Relaxed structures: HfTiN2

One point defect at a time was put into HfTiN2: N vacancy (next to 2 Hf and 4 Ti); Ti vacancy. The perfect cell has 32 atoms. Its lattice was held, and the atoms relaxed.

A neutral N vacancy (next to 2 Hf and 4 Ti) in HfTiN2 (Pmmn), 32-atom cell, relaxed in PBEsol (Quantum ESPRESSO):
{"group": "Fmm2", "cell": {"a": 8.75, "b": 12.38, "c": 12.325}, "sites": [["Hf", "8b", 0.25, 0.25, 0.3164], ["Hf", "8c", 0, 0.1255, 0.6841], ["Hf", "8c", 0, 0.126, 0.1847], ["Hf", "8d", 0.249, 0, 0.8178], ["N", "4a", 0, 0, 0.3154], ["N", "4a", 0, 0, 0.5584], ["N", "4a", 0, 0, 0.8165], ["N", "8c", 0, 0.2485, 0.3145], ["N", "8c", 0, 0.2495, 0.0589], ["N", "16e", 0.2499, 0.1247, 0.6852], ["N", "16e", 0.25, 0.1243, 0.942], ["Ti", "8b", 0.25, 0.25, 0.0583], ["Ti", "8c", 0, 0.1267, 0.4408], ["Ti", "8c", 0, 0.1303, 0.9361], ["Ti", "8d", 0.2374, 0, 0.5596]]}

A neutral Ti vacancy in HfTiN2 (Pmmn), 32-atom cell, relaxed in PBEsol (Quantum ESPRESSO):
{"group": "Fmm2", "cell": {"a": 8.75, "b": 12.38, "c": 12.325}, "sites": [["Hf", "4a", 0, 0, 0.0756], ["Hf", "4a", 0, 0, 0.5631], ["Hf", "8c", 0, 0.2499, 0.5665], ["Hf", "16e", 0.2476, 0.1233, 0.4304], ["N", "8b", 0.25, 0.25, 0.0636], ["N", "8b", 0.25, 0.25, 0.308], ["N", "8c", 0, 0.1241, 0.9365], ["N", "8c", 0, 0.1252, 0.6909], ["N", "8c", 0, 0.1283, 0.1908], ["N", "8c", 0, 0.129, 0.4389], ["N", "8d", 0.2423, 0, 0.8084], ["N", "8d", 0.2497, 0, 0.0648], ["Ti", "4a", 0, 0, 0.8066], ["Ti", "8c", 0, 0.2468, 0.3085], ["Ti", "16e", 0.2498, 0.1233, 0.6927]]}
